Crystal record: TaWGe2 (Imm2)

TaWGe2 was modelled from TaWAs2 (Imm2; itself made from TaAs by substitution) by replacing As by Ge.

How was it computed?
PBEsol: plane-wave DFT, gave the structure
PET-OMAD-S: machine-learned potential, relaxed for itself

Computing times, on virtual CPUs of a shared Intel Xeon (Granite Rapids) server
Method | k-points | One run
PBEsol | 10×10×10 | 2.7 min on 1 CPU
r2SCAN | 10×10×10 | 2.6 min on 1 CPU
PET-OMAD-S | n/a | under 1 s on 1 CPU
One run is the wall time to compute the 4-atom cell from scratch, at fixed geometry with those k-points, plus any analysis of its bands, orbitals and charges, which differs between methods.

The plasma energy is the unscreened one, from the bands' slopes on the Fermi surface, which was sampled on a fine grid of its own, and not on the k-mesh. It is not the plasmon's energy, which is shifted by transitions between bands. Among metals that have been measured, Drude fits to optical data mostly come within 10% of such values for simple and noble metals. They are up to about 40% lower for transition metals and their compounds, and lower still for strongly correlated ones. The mean over directions is a root mean square. Spin-orbit coupling can matter with Ta and W: in tests on metals with 5d elements, it lowered the plasma energy by 5% typically and 17% at most. The resistivity is only the part that phonons cause in a perfect, ordered crystal, by the Boltzmann equation with harmonic phonons and no thermal expansion. In tests, half of 39 compounds measured 1.2 to 2 times PBEsol's, in part from their defects. A third measured more, carbides often several times as much, and a few somewhat less. Spin-orbit coupling is left out, and can matter with Ta or W: in tests with Ta, W, Re, Ir and Pt, leaving it out put the resistivity 4 to 36% low. The mean over directions is the inverse of the mean conductivity, and is near a polycrystal's value.

Where are the atoms?
The crystal is orthorhombic, Imm2 (No. 44), with a = 3.333 Å, b = 3.517 Å, c = 11.332 Å. Its sites are Ge 2b (1/2, 0, 0.1708), 2a (0, 0, 0.9161); Ta 2a (0, 0, 0.5004); W 2b (0, 1/2, 0.2475).

What is known of its stability?
At 0 K, PBEsol finds no imaginary vibration in a supercell of 108 atoms. In PBEsol it is unstable against its elements.

What does the calculation predict?
Method | Formation energy (eV/atom) | Volume per atom (Å³) | Resistivity from phonons at 300 K (mean over directions), in μΩ cm | Drude plasma energy (mean over directions), in eV
PBEsol | 0.028 | 16.60 | 37.2 | 3.26
PET-OMAD-S | −0.014 | 16.52 | n/a | n/a

It has no band gap in PBEsol, and the states at the Fermi level are mainly W d and Ta d.